Computed properties of Ca4B2O6BrCl (P3m1)

This crystal was derived from Ba2BO3Br (P-3m1) by replacing 50% of the Br by Cl in an ordered pattern, then replacing Ba by Ca.

Structure relaxed by r2SCAN in our DFT code. Also run on that structure: the hybrid HSE06 (our DFT code). Relaxed separately: PBEsol (our DFT code).

Computing times, on virtual CPUs of a shared AMD EPYC server
Method | k-points | One run
r2SCAN (our DFT code) | 6×6×3 | 73 s on 1 CPU
PBEsol (our DFT code) | 6×6×3 | 47 s on 1 CPU
r2SCAN+D3(BJ)-ATM (our DFT code) | 6×6×3 | 46 s on 1 CPU
DD-r2SCANH (VASP) | 3×3×2 | not given
HSE06 (our DFT code) | 3×3×2 | 71 s on 1 CPU
One run is the wall time to compute the 14-atom cell from scratch, at fixed geometry with those k-points, plus any analysis of its bands, orbitals and charges, which differs between methods. One run of DD-r2SCANH (VASP) leaves out the run for its permittivity. Semilocal runs correct the energies, forces and stresses of HSE06 (our DFT code) for a coarse k-mesh, and a single run's time leaves them out.

A machine-learned potential finds that this structure, once disturbed, distorts and gains at least 7 meV per atom. The formation energy's elemental references include the Br2 molecule. The HSE06 k-mesh is coarse, which can put its gap about 0.05 eV off.

The crystal is trigonal (P3m1). Its primitive cell in fractional coordinates:
a, b, c = 5.118, 5.118, 9.592 Å; α, β, γ = 90°, 90°, 120°
B 0 0 0.1367
B 0 0 0.8641
O 0.1548 0.8452 0.8667
O 0.8452 0.1548 0.1342
O 0.1548 0.3097 0.8667
O 0.8452 0.6904 0.1342
O 0.6903 0.8452 0.8667
O 0.3096 0.1548 0.1342
Cl 0.3333 0.6667 0.3819
Br 0.6667 0.3333 0.6103
Ca 0.3333 0.6667 0.073
Ca 0.6667 0.3333 0.9315
Ca 0.3333 0.6667 0.7021
Ca 0.6667 0.3333 0.2979

Property | r2SCAN | HSE06 | PBEsol
Band gap (eV) | 3.99 | 4.92 | 3.48
Formation energy (eV/atom) | −2.996 | n/a | −2.812
Volume per atom (Å³) | 15.54 | n/a | 15.27
Mean static permittivity | 12.9 | n/a | 15.0

In r2SCAN the gap is direct; the valence edge is mainly O p. The hybrid DD-r2SCANH in the program VASP disagrees on the band gap, giving 6.60 eV.

At 0 K, r2SCAN finds it unstable, with imaginary vibration at the zone centre (down to 114i cm⁻¹).